Relaxed structures: VW2MoSi8

One point defect at a time was put into VW2MoSi8: W-on-V antisite; Si-on-Mo antisite. The perfect cell has 48 atoms. Its lattice was held, and the atoms relaxed.

A neutral W-on-V antisite in VW2MoSi8 (P4/mmm), 48-atom cell, relaxed in r2SCAN:
{"group": "I4/mmm", "cell": {"a": 6.37, "c": 31.175}, "sites": [["Mo", "4d", 0, 0.5, 0.25], ["Mo", "4e", 0, 0, 0.25], ["Si", "4e", 0, 0, 0.0827], ["Si", "4e", 0, 0, 0.1661], ["Si", "4e", 0, 0, 0.3341], ["Si", "4e", 0, 0, 0.4179], ["Si", "8g", 0, 0.5, 0.0816], ["Si", "8g", 0, 0.5, 0.1658], ["Si", "16m", 0.2467, 0.2467, 0.46], ["Si", "16m", 0.25, 0.25, 0.2915], ["V", "2b", 0, 0, 0.5], ["V", "4c", 0, 0.5, 0], ["W", "2a", 0, 0, 0], ["W", "16m", 0.2499, 0.2499, 0.3753]]}

A neutral W-on-V antisite in VW2MoSi8 (P4/mmm), 48-atom cell, relaxed in PBEsol:
{"group": "I4/mmm", "cell": {"a": 6.353, "c": 31.226}, "sites": [["Mo", "4d", 0, 0.5, 0.25], ["Mo", "4e", 0, 0, 0.25], ["Si", "4e", 0, 0, 0.0826], ["Si", "4e", 0, 0, 0.1662], ["Si", "4e", 0, 0, 0.334], ["Si", "4e", 0, 0, 0.4179], ["Si", "8g", 0, 0.5, 0.0815], ["Si", "8g", 0, 0.5, 0.1659], ["Si", "16m", 0.2466, 0.2466, 0.46], ["Si", "16m", 0.25, 0.25, 0.2915], ["V", "2b", 0, 0, 0.5], ["V", "4c", 0, 0.5, 0], ["W", "2a", 0, 0, 0], ["W", "16m", 0.2499, 0.2499, 0.3753]]}

A neutral Si-on-Mo antisite in VW2MoSi8 (P4/mmm), 48-atom cell, relaxed in r2SCAN:
{"group": "I4/mmm", "cell": {"a": 6.37, "c": 31.175}, "sites": [["Mo", "2b", 0, 0, 0.5], ["Mo", "4c", 0, 0.5, 0], ["Si", "2a", 0, 0, 0], ["Si", "4e", 0, 0, 0.0849], ["Si", "4e", 0, 0, 0.1688], ["Si", "4e", 0, 0, 0.331], ["Si", "4e", 0, 0, 0.4152], ["Si", "8g", 0, 0.5, 0.0844], ["Si", "8g", 0, 0.5, 0.1689], ["Si", "16m", 0.2448, 0.2448, 0.4579], ["Si", "16m", 0.2494, 0.2494, 0.2894], ["V", "4d", 0, 0.5, 0.25], ["V", "4e", 0, 0, 0.2497], ["W", "16m", 0.2499, 0.2499, 0.1249]]}

A neutral Si-on-Mo antisite in VW2MoSi8 (P4/mmm), 48-atom cell, relaxed in PBEsol:
{"group": "I4/mmm", "cell": {"a": 6.353, "c": 31.226}, "sites": [["Mo", "2b", 0, 0, 0.5], ["Mo", "4c", 0, 0.5, 0], ["Si", "2a", 0, 0, 0], ["Si", "4e", 0, 0, 0.085], ["Si", "4e", 0, 0, 0.1689], ["Si", "4e", 0, 0, 0.3308], ["Si", "4e", 0, 0, 0.4152], ["Si", "8g", 0, 0.5, 0.0844], ["Si", "8g", 0, 0.5, 0.169], ["Si", "16m", 0.245, 0.245, 0.4578], ["Si", "16m", 0.2494, 0.2494, 0.2894], ["V", "4d", 0, 0.5, 0.25], ["V", "4e", 0, 0, 0.2497], ["W", "16m", 0.2499, 0.2499, 0.3749]]}
